Relaxed structures: In2AuSb3

Films of In2AuSb3 with (010) faces were cut to different thicknesses. Each has the bulk's composition, and bare surfaces. Indices refer to the conventional cell of the ordered crystal (Imm2). On the tetragonal axes of the simpler crystal in which Au and In aren't told apart, (010) is of the type {100}. The in-plane lattice was held at the bulk's, and all atoms relaxed.

In2AuSb3 (started in Imm2), relaxed in r2SCAN+rVV10:
{"group": "Cm", "cell": {"a": 7.562, "b": 14.064, "c": 4.631, "beta": 127.71}, "sites": [["Au", "2a", 0.0029, 0.5, 0.0029], ["In", "4b", 0.0012, 0.1602, 0.0009], ["Sb", "2a", 0.2891, 0, 0.2894], ["Sb", "4b", 0.2278, 0.3371, 0.2279]]}

The (010) surface of In2AuSb3 (Imm2), 7.0 Å film, relaxed in PBEsol:
6
Lattice="4.6182 0.0024 0 -0.0024 6.0176 0 0 0 17.5062" pbc="T T F"
Sb 0.001 1.287 6.168
In 2.31 2.693 7.05
Au 4.614 0.522 8.753
Sb 2.304 5.062 8.753
In 2.31 2.693 10.456
Sb 0.001 1.287 11.338

The (010) surface of In2AuSb3 (Imm2), 7.0 Å film, relaxed in r2SCAN+rVV10:
6
Lattice="4.632 0.0021 0 -0.0027 5.9816 0 0 0 17.5062" pbc="T T F"
Sb 0 1.251 6.157
In 2.315 2.73 6.937
Au -0.001 0.498 8.753
Sb 2.313 5.001 8.753
In 2.315 2.73 10.57
Sb 0 1.251 11.35

The (010) surface of In2AuSb3 (Imm2), 14.0 Å film, relaxed in PBEsol:
12
Lattice="4.6182 0.0024 0 -0.0024 6.0176 0 0 0 24.4827" pbc="T T F"
Sb 4.615 1.448 6.154
In 2.305 2.661 7.218
Au 0.001 0.238 8.49
Sb 2.308 4.922 8.959
Sb 0.002 1.3 10.962
In 2.31 2.977 11.026
Sb 2.31 4.31 13.521
In 0 5.985 13.457
Sb 0 1.912 15.524
Au 2.309 3.248 15.993
In 4.613 5.671 17.265
Sb 2.305 4.456 18.328

The (010) surface of In2AuSb3 (Imm2), 14.0 Å film, relaxed in r2SCAN+rVV10:
12
Lattice="4.632 0.0021 0 -0.0027 5.9816 0 0 0 24.4827" pbc="T T F"
Sb 4.629 1.407 6.108
In 2.312 2.646 7.14
Au 0.001 0.245 8.482
Sb 2.314 4.877 8.917
Sb 0.001 1.31 10.958
In 2.316 2.978 11.025
Sb 2.316 4.302 13.525
In -0.001 5.968 13.458
Sb 0 1.885 15.566
Au 2.315 3.237 16.001
In 4.627 5.638 17.343
Sb 2.311 4.397 18.375

The (010) surface of In2AuSb3 (Imm2), 20.9 Å film, relaxed in PBEsol:
18
Lattice="4.6182 0.0024 0 -0.0024 6.0176 0 0 0 31.4591" pbc="T T F"
Sb 4.615 1.435 6.124
In 2.305 2.662 7.204
Au 0 0.303 8.498
Sb 2.307 4.954 8.907
Sb 0.001 1.368 10.978
In 2.309 3.033 10.999
In -0.001 5.974 13.44
Sb 2.309 4.336 13.504
Sb 0.001 1.635 15.73
Au 2.31 2.904 15.73
Sb 2.309 4.336 17.955
In -0.001 5.974 18.019
Sb 0.001 1.368 20.481
In 2.309 3.033 20.46
Sb 2.307 4.954 22.552
Au 0 0.303 22.961
In 2.305 2.662 24.255
Sb 4.615 1.435 25.336

The (010) surface of In2AuSb3 (Imm2), 20.9 Å film, relaxed in r2SCAN+rVV10:
18
Lattice="4.632 0.0021 0 -0.0027 5.9816 0 0 0 31.4591" pbc="T T F"
Sb 4.629 1.387 6.065
In 2.312 2.654 7.094
Au 0 0.307 8.478
Sb 2.314 4.908 8.844
Sb 0 1.365 10.968
In 2.316 3.024 10.968
In -0.002 5.945 13.438
Sb 2.315 4.312 13.48
Sb 0.001 1.64 15.73
Au 2.316 2.908 15.73
Sb 2.315 4.312 17.979
In -0.002 5.945 18.021
Sb 0 1.365 20.491
In 2.316 3.024 20.491
Sb 2.314 4.908 22.615
Au 0 0.307 22.981
In 2.312 2.654 24.366
Sb 4.629 1.387 25.394
